Relaxed structures: Ag11CuSn4

Biaxial strain was applied to Ag11CuSn4 in the (001) plane. Positive strain is tensile. Indices refer to the conventional cell of the ordered crystal (Pmm2). The atoms and the rest of the lattice relaxed, so that the only stress is the imposed one.

Ag11CuSn4 (Pmm2), -2.4% biaxial strain in the (001) plane, relaxed in PBE (VASP):
{"group": "Pmm2", "cell": {"a": 4.68, "b": 5.915, "c": 10.799}, "sites": [["Ag", "1b", 0, 0.5, 0.1578], ["Ag", "1b", 0, 0.5, 0.6623], ["Ag", "1c", 0.5, 0, 0.3394], ["Ag", "2g", 0, 0.2447, 0.9166], ["Ag", "2g", 0, 0.2515, 0.4222], ["Ag", "2h", 0.5, 0.2457, 0.0742], ["Ag", "2h", 0.5, 0.2463, 0.5834], ["Cu", "1c", 0.5, 0, 0.839], ["Sn", "1a", 0, 0, 0.1713], ["Sn", "1a", 0, 0, 0.6784], ["Sn", "1d", 0.5, 0.5, 0.3283], ["Sn", "1d", 0.5, 0.5, 0.8307]]}

Ag11CuSn4 (Pmm2), -1.2% biaxial strain in the (001) plane, relaxed in PBE (VASP):
{"group": "Pmm2", "cell": {"a": 4.737, "b": 5.988, "c": 10.626}, "sites": [["Ag", "1b", 0, 0.5, 0.1585], ["Ag", "1b", 0, 0.5, 0.6627], ["Ag", "1c", 0.5, 0, 0.3387], ["Ag", "2g", 0, 0.2442, 0.916], ["Ag", "2g", 0, 0.2511, 0.4209], ["Ag", "2h", 0.5, 0.2454, 0.0753], ["Ag", "2h", 0.5, 0.2463, 0.5848], ["Cu", "1c", 0.5, 0, 0.8372], ["Sn", "1a", 0, 0, 0.1694], ["Sn", "1a", 0, 0, 0.6757], ["Sn", "1d", 0.5, 0.5, 0.3308], ["Sn", "1d", 0.5, 0.5, 0.8327]]}

Ag11CuSn4 (Pmm2), +1.2% biaxial strain in the (001) plane, relaxed in PBE (VASP):
{"group": "Pmm2", "cell": {"a": 4.852, "b": 6.133, "c": 10.344}, "sites": [["Ag", "1b", 0, 0.5, 0.1594], ["Ag", "1b", 0, 0.5, 0.6633], ["Ag", "1c", 0.5, 0, 0.3381], ["Ag", "2g", 0, 0.244, 0.9156], ["Ag", "2g", 0, 0.2511, 0.4193], ["Ag", "2h", 0.5, 0.2436, 0.0764], ["Ag", "2h", 0.5, 0.2457, 0.5866], ["Cu", "1c", 0.5, 0, 0.8348], ["Sn", "1a", 0, 0, 0.1672], ["Sn", "1a", 0, 0, 0.6719], ["Sn", "1d", 0.5, 0.5, 0.334], ["Sn", "1d", 0.5, 0.5, 0.8353]]}

Ag11CuSn4 (Pmm2), +2.4% biaxial strain in the (001) plane, relaxed in PBE (VASP):
{"group": "Pmm2", "cell": {"a": 4.91, "b": 6.206, "c": 10.209}, "sites": [["Ag", "1b", 0, 0.5, 0.16], ["Ag", "1b", 0, 0.5, 0.6637], ["Ag", "1c", 0.5, 0, 0.3378], ["Ag", "2g", 0, 0.244, 0.9155], ["Ag", "2g", 0, 0.251, 0.4188], ["Ag", "2h", 0.5, 0.2424, 0.0766], ["Ag", "2h", 0.5, 0.2452, 0.5873], ["Cu", "1c", 0.5, 0, 0.8335], ["Sn", "1a", 0, 0, 0.1663], ["Sn", "1a", 0, 0, 0.6704], ["Sn", "1d", 0.5, 0.5, 0.3353], ["Sn", "1d", 0.5, 0.5, 0.8364]]}

Ag11CuSn4 (Pmm2), +2.4% biaxial strain in the (001) plane, other dimensions held, relaxed in PBE (VASP):
{"group": "Pmm2", "cell": {"a": 4.91, "b": 6.206, "c": 10.486}, "sites": [["Ag", "1b", 0, 0.5, 0.1587], ["Ag", "1b", 0, 0.5, 0.663], ["Ag", "1c", 0.5, 0, 0.3388], ["Ag", "2g", 0, 0.2435, 0.916], ["Ag", "2g", 0, 0.2511, 0.4198], ["Ag", "2h", 0.5, 0.243, 0.0756], ["Ag", "2h", 0.5, 0.2454, 0.5864], ["Cu", "1c", 0.5, 0, 0.8349], ["Sn", "1a", 0, 0, 0.168], ["Sn", "1a", 0, 0, 0.6729], ["Sn", "1d", 0.5, 0.5, 0.3335], ["Sn", "1d", 0.5, 0.5, 0.8348]]}
